Computed properties of Cu3CaTe4 (P-43m)

Cu3CaTe4 was derived from Cu3ZnTe4 (P-43m) by replacing Zn by Ca.

How was it computed?
The geometry is from r2SCAN (our DFT code, 500 eV cutoff) under symmetry constraints. Values from the hybrid HSE06 (our DFT code), PBEsol (VASP) and the machine-learned potential SevenNet-l3i5 follow a separate relaxation.

Computing times, on virtual CPUs of a shared AMD EPYC server
Method | k-points | One run
r2SCAN (our DFT code) | 6×6×6 | 51 s on 1 CPU
r2SCAN (GPAW) | 6×6×6 | not given
PBEsol (VASP) | 6×6×6 | not given
r2SCAN+rVV10 (our DFT code) | 6×6×6 | 30 s on 1 CPU
MVS (VASP) | 6×6×6 | not given
HSE06 (our DFT code) | 5×5×5 | 51 s on 4 CPUs
SevenNet-l3i5 | n/a | under 1 s on 1 CPU
One run is the wall time to compute the 8-atom cell from scratch, at fixed geometry with those k-points, plus any analysis of its bands, orbitals and charges, which differs between methods.

HSE06 tends to make a metal's bands too wide and its moments too large, so a GGA is often nearer to measurement. The density of states is a broadened average over interpolated bands, and can be 20% or more from the value at the Fermi level itself.

Where are the atoms?
data_Cu3CaTe4
_symmetry_space_group_name_H-M 'P-43m'
_symmetry_Int_Tables_number 215
_cell_length_a 5.94
_cell_length_b 5.94
_cell_length_c 5.94
_cell_angle_alpha 90
_cell_angle_beta 90
_cell_angle_gamma 90
loop_
_atom_site_label
_atom_site_fract_x
_atom_site_fract_y
_atom_site_fract_z
Cu1 0 0.5 0.5
Ca1 0.5 0.5 0.5
Te1 0.2185 0.2185 0.2185

What does the calculation predict?
Property | r2SCAN | HSE06 | PBEsol | SevenNet-l3i5
Formation energy (eV/atom) | −0.217 | −0.205 | −0.155 | −0.235
Volume per atom (Å³) | 26.19 | 26.04 | 24.65 | 26.58
Bulk modulus (GPa) | n/a | n/a | n/a | 40
Density of states at E_F (states/eV per atom) | 0.81 | 0.59 | 0.74 | n/a

It has no band gap in r2SCAN. It has none in HSE06 either.

What is known of its stability?
At 0 K, SevenNet-l3i5 finds no imaginary vibration in a supercell of 64 atoms.